Relaxed structures: KSbO3

The crystal structure of KSbO3 was changed from R-3 to Pnma or Fd-3m. The composition was held, and the atoms and the lattice relaxed within each structure's symmetry.

KSbO3 (R-3), relaxed in PBEsol (GPAW):
{"group": "R-3", "cell": {"a": 5.4, "c": 18.211}, "sites": [["K", "6c", 0, 0, 0.3594], ["O", "18f", 0.0052, 0.401, 0.4371], ["Sb", "6c", 0, 0, 0.1639]]}

KSbO3 (Pnma), relaxed in PBEsol (GPAW):
{"group": "Pnma", "cell": {"a": 5.606, "b": 7.933, "c": 5.615}, "sites": [["K", "4c", 0.0022, 0.75, 0.0002], ["O", "4c", 0, 0.75, 0.5205], ["O", "8d", 0.2406, 0.0103, 0.7594], ["Sb", "4b", 0, 0, 0.5]]}

KSbO3 (Fd-3m), relaxed in PBEsol (GPAW):
{"group": "Fd-3m", "origin": 2, "cell": {"a": 10.484}, "sites": [["K", "16c", 0, 0, 0], ["O", "48f", 0.0709, 0.375, 0.875], ["Sb", "16d", 0, 0, 0.5]]}
